Relaxed structures: FePd

In FePd, the spins of the Fe atoms were started parallel, alternating in sign from one plane of Fe to the next, or absent. Indices refer to the conventional cell of the ordered crystal (P4/mmm). On the cubic axes of the simpler crystal in which Fe and Pd aren't told apart, (001) is of the type {100}, (100) is of the type {110} and (110) is of the type {100}. The atoms, the lattice and the sizes of the moments relaxed in each state.

FePd (P4/mmm), spins alternating (001) planes, relaxed in PBEsol (VASP):
{"group": "P4/mmm", "cell": {"a": 2.692, "c": 3.637}, "sites": [["Fe", "1a", 0, 0, 0], ["Pd", "1d", 0.5, 0.5, 0.5]]}
